Relaxed structures: CsKLi2Se2

In CsKLi2Se2, every K atom was replaced by Na or Rb. Each began in the structure of CsKLi2Se2, and the atoms and the lattice relaxed within its symmetry.

CsKLi2Se2 (P4mm), relaxed in mBEEF (VASP):
{"group": "P4mm", "cell": {"a": 4.563, "c": 7.965}, "sites": [["Cs", "1a", 0, 0, 0.9986], ["K", "1b", 0.5, 0.5, 0.3487], ["Li", "2c", 0, 0.5, 0.6456], ["Se", "1a", 0, 0, 0.4653], ["Se", "1b", 0.5, 0.5, 0.8025]]}

CsKLi2Se2 (P4mm), relaxed in LDA (SIESTA):
{"group": "P4mm", "cell": {"a": 4.474, "c": 7.578}, "sites": [["Cs", "1a", 0, 0, 0.9992], ["K", "1b", 0.5, 0.5, 0.3366], ["Li", "2c", 0, 0.5, 0.6456], ["Se", "1a", 0, 0, 0.4627], ["Se", "1b", 0.5, 0.5, 0.8167]]}

CsNaLi2Se2 (P4mm), relaxed in r2SCAN (VASP):
{"group": "P4mm", "cell": {"a": 4.353, "c": 8.435}, "sites": [["Cs", "1a", 0, 0, 0.0055], ["Li", "2c", 0, 0.5, 0.6356], ["Na", "1b", 0.5, 0.5, 0.3989], ["Se", "1a", 0, 0, 0.444], ["Se", "1b", 0.5, 0.5, 0.7867]]}

CsNaLi2Se2 (P4mm), relaxed in mBEEF (VASP):
{"group": "P4mm", "cell": {"a": 4.336, "c": 8.516}, "sites": [["Cs", "1a", 0, 0, 0.0058], ["Li", "2c", 0, 0.5, 0.6308], ["Na", "1b", 0.5, 0.5, 0.4159], ["Se", "1a", 0, 0, 0.4441], ["Se", "1b", 0.5, 0.5, 0.7788]]}

CsRbLi2Se2 (P4mm), relaxed in mBEEF (VASP):
{"group": "P4mm", "cell": {"a": 4.625, "c": 7.893}, "sites": [["Cs", "1a", 0, 0, 0.9977], ["Li", "2c", 0, 0.5, 0.6461], ["Rb", "1b", 0.5, 0.5, 0.3282], ["Se", "1a", 0, 0, 0.4772], ["Se", "1b", 0.5, 0.5, 0.811]]}

CsRbLi2Se2 (P4mm), relaxed in LDA (SIESTA):
{"group": "P4mm", "cell": {"a": 4.54, "c": 7.516}, "sites": [["Cs", "1a", 0, 0, 0.9973], ["Li", "2c", 0, 0.5, 0.6484], ["Rb", "1b", 0.5, 0.5, 0.3184], ["Se", "1a", 0, 0, 0.4718], ["Se", "1b", 0.5, 0.5, 0.822]]}

CsRbLi2Se2 (P4mm), held on the lattice of CsKLi2Se2, relaxed in PBEsol (VASP):
{"group": "P4mm", "cell": {"a": 4.527, "c": 7.785}, "sites": [["Cs", "1a", 0, 0, 0.9992], ["Li", "2c", 0, 0.5, 0.6482], ["Rb", "1b", 0.5, 0.5, 0.3197], ["Se", "1a", 0, 0, 0.4716], ["Se", "1b", 0.5, 0.5, 0.8195]]}

CsRbLi2Se2 (P4mm), held on the lattice of CsKLi2Se2, relaxed in r2SCAN (VASP):
{"group": "P4mm", "cell": {"a": 4.562, "c": 7.935}, "sites": [["Cs", "1a", 0, 0, 0.0012], ["Li", "2c", 0, 0.5, 0.6479], ["Rb", "1b", 0.5, 0.5, 0.3205], ["Se", "1a", 0, 0, 0.4729], ["Se", "1b", 0.5, 0.5, 0.8158]]}

CsRbLi2Se2 (P4mm), held on the lattice of CsKLi2Se2, relaxed in mBEEF (VASP):
{"group": "P4mm", "cell": {"a": 4.564, "c": 7.962}, "sites": [["Cs", "1a", 0, 0, 0.9996], ["Li", "2c", 0, 0.5, 0.6461], ["Rb", "1b", 0.5, 0.5, 0.3266], ["Se", "1a", 0, 0, 0.4765], ["Se", "1b", 0.5, 0.5, 0.8114]]}
